Computed properties of Pb4Te2SSe (Pmmm)

Pb4Te2SSe was modelled from Pb4S3Se (Pmm2; itself made from PbS by substitution) by replacing 66.7% of the S by Te in an ordered pattern.

Structure relaxed by r2SCAN in the program VASP. Relaxed separately: PBEsol (VASP) and the machine-learned potential SevenNet-0.

Computing times, on virtual CPUs of a shared Intel Xeon server
Method | k-points | One run
r2SCAN (VASP) | 7×5×3 | not given
PBEsol (VASP) | 7×5×3 | not given
HSE06 (PySCF) | 4×3×2 | 53 min on 1 CPU
SevenNet-0 | n/a | under 1 s on 1 CPU
One run is the wall time to compute the 8-atom cell from scratch, at fixed geometry with those k-points, plus any analysis of its bands, orbitals and charges, which differs between methods.

A machine-learned potential finds that this structure, once disturbed, distorts and gains at least 17 meV per atom. Spin-orbit coupling is left out of the properties listed below, though the crystal holds Pb and Te. The formation energy's elemental references include the S8 molecule.

data_Pb4Te2SSe
_symmetry_space_group_name_H-M 'Pmmm'
_symmetry_Int_Tables_number 47
_cell_length_a 4.474
_cell_length_b 6.332
_cell_length_c 8.956
_cell_angle_alpha 90
_cell_angle_beta 90
_cell_angle_gamma 90
loop_
_atom_site_label
_atom_site_fract_x
_atom_site_fract_y
_atom_site_fract_z
S1 0.5 0 0
Te1 0 0.5 0.2496
Se1 0.5 0 0.5
Pb1 0 0 0.2417
Pb2 0.5 0.5 0
Pb3 0.5 0.5 0.5

Property | r2SCAN | PBEsol | SevenNet-0
Band gap (eV) | 0.36 | 0.00 | n/a
Formation energy (eV/atom) | −0.535 | −0.401 | −0.453
Volume per atom (Å³) | 31.71 | 30.49 | 32.20
Bulk modulus (GPa) | 47 | 49 | n/a
Shear modulus (GPa) | 28 | 28 | n/a
Debye temperature from elasticity (K) | 196 | 198 | n/a

In r2SCAN the gap is direct; the valence edge is mainly Te p and Pb s; the conduction edge is mainly Pb p.

The polar vibrations of monochalcogenides of Ge, Sn or Pb are sensitive to the pseudopotential, the basis and, with a narrow gap or none, the k-mesh. Under one functional, two programs can differ on them by tens of cm⁻¹, and even on whether the cell is stable, so a difference between methods needn't come from the functional. At 0 K, PBEsol finds it unstable, with imaginary vibration at the zone centre (down to 65i cm⁻¹).